HfZrSiGeO8 (Imm2)

This crystal was derived from SnGeO4 (Cmmm; itself made from SnO2 by substitution) by replacing 50% of the Ge by Si in an ordered pattern, then replacing 50% of the Sn by Hf in an ordered pattern, then replacing Sn by Zr.

How was it computed?
VASP relaxed the cell in PBEsol, with PBE PAW potentials (O, Si, Ge_d, Zr_sv, Hf_pv), a 520 eV cutoff, Gaussian smearing of 0.1 eV. That geometry also served for r2SCAN (VASP). A copy was also relaxed with the machine-learned potential SevenNet-0.

Computing times, on virtual CPUs of a shared server
Method | k-points | One run
PBEsol (VASP) | 7×7×7 | 4.7 min on 1 CPU
r2SCAN (VASP) | 7×7×7 | 6.8 min on 2 CPUs
SevenNet-0 | n/a | under 1 s on 1 CPU
One run is the wall time to compute the 12-atom cell from scratch, at fixed geometry with those k-points, plus any analysis of its bands, orbitals and charges, which differs between methods.

What does the calculation predict?
Property | Method and value
Band gap (eV) | PBEsol gives 1.44, r2SCAN gives 2.09
Formation energy (eV/atom) | PBEsol gives −2.810
Volume per atom (Å³) | PBEsol gives 10.60, SevenNet-0 gives 10.88
Bulk modulus (GPa) | SevenNet-0 gives 219
Harmonic-mean electron mass (m_e) | PBEsol gives 0.428
Harmonic-mean hole mass (m_e) | PBEsol gives 1.62

In PBEsol the gap is direct; the valence edge is mainly O p; the conduction edge is mainly Zr d, Hf d and Ge s.

What is known of its stability?
At 0 K, SevenNet-0 finds no imaginary vibration at the zone centre.

Where are the atoms?
Orthorhombic, Imm2 (No. 44), with a = 6.435 Å, b = 6.574 Å, c = 6.013 Å
O 4d (0, 0.181, 0.765), 4d (0, 0.181, 0.234), 4c (0.287, 0, 0.498), 4c (0.282, 0, 0.002)
Si 2a (0, 0, 0.000)
Ge 2a (0, 0, 0.500)
Hf 2b (1/2, 0, 0.249)
Zr 2b (0, 1/2, 0.252)

Hf has 6 O at 2.03 to 2.10 Å; Zr has 6 O at 2.05 to 2.10 Å; Si has 6 O at 1.82 to 1.85 Å.